CsNaMg2P2 (P4mm)

The starting structure is a calculated one from the Open Quantum Materials Database.

The geometry is from r2SCAN (VASP, 450 eV cutoff) under symmetry constraints. Single-point runs followed with the hybrid HSE06 (VASP).

Computing times, on virtual CPUs of a shared AMD EPYC server
Method | k-points | One run
r2SCAN (VASP) | 5×5×3 | not given
SCAN (GPAW) | 5×5×3 | 3.1 min on 2 CPUs
TASK (GPAW) | 5×5×3 | 1.9 min on 2 CPUs
M05-2X (VASP) | 3×3×2 | not given
HSE06 (VASP) | 3×3×2 | not given
One run is the wall time to compute the 6-atom cell from scratch, at fixed geometry with those k-points, plus any analysis of its bands, orbitals and charges, which differs between methods.

The formation energy's elemental references include orthorhombic P. For the thermal conductivity, force constants were fitted to randomly displaced supercells, with k-meshes of their own, for the phonons' Boltzmann equation with three-phonon, four-phonon and isotope scattering. The crystal is perfect, ordered and at its 0 K volume, and conduction and scattering by electrons are left out. With r2SCAN or PBEsol, half of about 90 measured crystals came within a fifth and nine in ten within a factor of 2, not counting the softest and most anharmonic, for which no value is given. Heat that tunnels between modes is added, by Wigner's formula. Where no program gave Born charges under r2SCAN, PBEsol's were used, which in eleven tests changed a value by up to 4%. Where vibrations are sensitive to thermal motion, as here, PBEsol has typically come out a sixth too low. A random alloy can conduct several times less than an ordered one, and tens of times less if its masses differ widely. A learned potential lacks long-range dipole forces, and is typically 10 to 25% from DFT.

The crystal is tetragonal (P4mm). Its primitive cell in POSCAR format:
CsNaMg2P2
1.0
4.3701 0 0
0 4.3701 0
0 0 8.5449
Na Mg P Cs
1 2 2 1
Direct
0.5 0.5 0.3502
0.5 0 0.617
0 0.5 0.617
0 0 0.4403
0.5 0.5 0.7742
0 0 0.9977

Method | Band gap (eV) | Formation energy (eV/atom) | Volume per atom (Å³) | Mean lattice thermal conductivity at 300 K (W/(m K))
r2SCAN | 1.56 | −0.739 | 27.20 | 2.00
HSE06 | 1.80 | n/a | n/a | n/a

In r2SCAN the gap is indirect; the valence edge is mainly P p; the conduction edge is mainly P s and Na s. M05-2X typically makes a semiconductor's gap 2.1 eV too wide. The hybrid M05-2X in the program VASP disagrees on the band gap, giving 3.47 eV. TASK in the program GPAW disagrees on the band gap, giving 3.10 eV.

At 0 K, PBEsol in the program VASP finds no imaginary vibration at the zone centre.